Monoclinic La6As2SbBiP2 from first principles

La6As2SbBiP2 was modelled from La6As2SbBi3 (C2/m) by replacing 66.7% of the Bi by P in an ordered pattern.

How was it computed?
Our DFT code relaxed the cell in r2SCAN, with our DFT code's soft PAW datasets, plane waves to 500 eV, Gaussian smearing of 0.1 eV. A copy was also relaxed with PBEsol (our DFT code) and the machine-learned potential MACE-MPA-0.

Computing times, on virtual CPUs of a shared AMD EPYC server
Method | k-points | One run
r2SCAN (our DFT code) | 7×4×7 | 1.7 min on 2 CPUs
PBEsol (our DFT code) | 7×4×7 | 2.2 min on 1 CPU
TM (VASP) | 7×4×7 | not given
HSE06 (our DFT code) | 7×4×7 | 70 s on 12 CPUs
MACE-MPA-0 | n/a | under 1 s on 1 CPU
One run is the wall time to compute the 12-atom cell from scratch, at fixed geometry with those k-points, plus any analysis of its bands, orbitals and charges, which differs between methods.

The formation energy's elemental references include orthorhombic P. The density of states is a broadened average over interpolated bands, and can be 20% or more from the value at the Fermi level itself.

Where are the atoms?
The crystal is monoclinic (C2/m). Its primitive cell in POSCAR format:
La6As2SbBiP2
1.0
0 4.4661 0
-2.0784 0 8.6887
9.6837 -2.2331 0.0225
As Sb La Bi P
2 1 6 1 2
Direct
0.3337 0.1674 0.6673
0.6663 0.8326 0.3327
0 0.5 0
0.1729 0.5827 0.3458
0.8271 0.4173 0.6542
0.1731 0.0903 0.3463
0.8269 0.9097 0.6537
0.5023 0.2542 0.0045
0.4977 0.7458 0.9955
0 0 0
0.3317 0.6651 0.6634
0.6683 0.3349 0.3366

What does the calculation predict?
Method | Formation energy (eV/atom) | Volume per atom (Å³) | Bulk modulus (GPa) | Density of states within 0.4 eV of E_F (states/eV per atom)
r2SCAN | −1.640 | 31.33 | n/a | 0.11
PBEsol | −1.363 | 29.88 | 66 | 0.19
MACE-MPA-0 | −1.390 | 31.16 | 58 | n/a

It has no band gap in r2SCAN. It has none in HSE06 either.

What is known of its stability?
At 0 K, r2SCAN finds no imaginary vibration at the zone centre. Its r2SCAN energy of mixing from La6As2SbBi3 and La6As2SbP3 in the C2/m structure is +37 meV/atom.